Relaxed structures: In3Ga2P5

In In3Ga2P5, every Ga atom was replaced by B, Al or Au. Each began in the structure of In3Ga2P5, and the atoms and the lattice relaxed within its symmetry.

In3Ga2P5 (P4/mmm), unstable to distortion according to a learned potential, relaxed in r2SCAN (VASP):
{"group": "P4/mmm", "cell": {"a": 3.54, "c": 16.6}, "sites": [["Ga", "2g", 0, 0, 0.2483], ["In", "1a", 0, 0, 0], ["In", "2g", 0, 0, 0.4116], ["P", "1d", 0.5, 0.5, 0.5], ["P", "2h", 0.5, 0.5, 0.0852], ["P", "2h", 0.5, 0.5, 0.2133]]}

In3Ga2P5 (P4/mmm), unstable to distortion according to a learned potential, relaxed in MS1 (VASP):
{"group": "P4/mmm", "cell": {"a": 3.537, "c": 16.554}, "sites": [["Ga", "2g", 0, 0, 0.246], ["In", "1a", 0, 0, 0], ["In", "2g", 0, 0, 0.4101], ["P", "1d", 0.5, 0.5, 0.5], ["P", "2h", 0.5, 0.5, 0.0841], ["P", "2h", 0.5, 0.5, 0.2127]]}

In3B2P5 (P4/mmm), unstable to distortion according to a learned potential, relaxed in PBEsol (VASP):
{"group": "P4/mmm", "cell": {"a": 2.943, "c": 19.202}, "sites": [["B", "2g", 0, 0, 0.2564], ["In", "1a", 0, 0, 0], ["In", "2g", 0, 0, 0.3839], ["P", "1d", 0.5, 0.5, 0.5], ["P", "2h", 0.5, 0.5, 0.1289], ["P", "2h", 0.5, 0.5, 0.2425]]}

In3Al2P5 (P4/mmm), unstable to distortion according to a learned potential, relaxed in PBEsol (VASP):
{"group": "P4/mmm", "cell": {"a": 3.498, "c": 16.428}, "sites": [["Al", "2g", 0, 0, 0.2449], ["In", "1a", 0, 0, 0], ["In", "2g", 0, 0, 0.4105], ["P", "1d", 0.5, 0.5, 0.5], ["P", "2h", 0.5, 0.5, 0.0833], ["P", "2h", 0.5, 0.5, 0.2151]]}

In3Au2P5 (P4/mmm), unstable to distortion according to a learned potential, relaxed in PBEsol (VASP):
{"group": "P4/mmm", "cell": {"a": 3.553, "c": 16.103}, "sites": [["Au", "2g", 0, 0, 0.2386], ["In", "1a", 0, 0, 0], ["In", "2g", 0, 0, 0.408], ["P", "1d", 0.5, 0.5, 0.5], ["P", "2h", 0.5, 0.5, 0.0871], ["P", "2h", 0.5, 0.5, 0.219]]}

In3Au2P5 (P4/mmm), unstable to distortion according to a learned potential, relaxed in MS1 (VASP):
{"group": "P4/mmm", "cell": {"a": 3.578, "c": 16.216}, "sites": [["Au", "2g", 0, 0, 0.2403], ["In", "1a", 0, 0, 0], ["In", "2g", 0, 0, 0.4091], ["P", "1d", 0.5, 0.5, 0.5], ["P", "2h", 0.5, 0.5, 0.0886], ["P", "2h", 0.5, 0.5, 0.2183]]}

In3Au2P5 (P4/mmm), held on the lattice of In3Ga2P5, relaxed in r2SCAN (VASP):
{"group": "P4/mmm", "cell": {"a": 3.54, "c": 16.598}, "sites": [["Au", "2g", 0, 0, 0.2428], ["In", "1a", 0, 0, 0], ["In", "2g", 0, 0, 0.4088], ["P", "1d", 0.5, 0.5, 0.5], ["P", "2h", 0.5, 0.5, 0.0883], ["P", "2h", 0.5, 0.5, 0.214]]}

In3Au2P5 (P4/mmm), held on the lattice of In3Ga2P5, relaxed in PBEsol (VASP):
{"group": "P4/mmm", "cell": {"a": 3.503, "c": 16.572}, "sites": [["Au", "2g", 0, 0, 0.2409], ["In", "1a", 0, 0, 0], ["In", "2g", 0, 0, 0.408], ["P", "1d", 0.5, 0.5, 0.5], ["P", "2h", 0.5, 0.5, 0.0868], ["P", "2h", 0.5, 0.5, 0.2152]]}
